Relaxed structures: InGaSb2

The crystal structure of InGaSb2 was changed from R-3m to P-4m2 or R3m. The composition was held, and the atoms and the lattice relaxed within each structure's symmetry.

InGaSb2 (R-3m), unstable to distortion according to a learned potential, relaxed in PBEsol:
{"group": "R-3m", "cell": {"a": 4.111, "c": 20.706}, "sites": [["Ga", "3a", 0, 0, 0], ["In", "3b", 0, 0, 0.5], ["Sb", "6c", 0, 0, 0.2573]]}
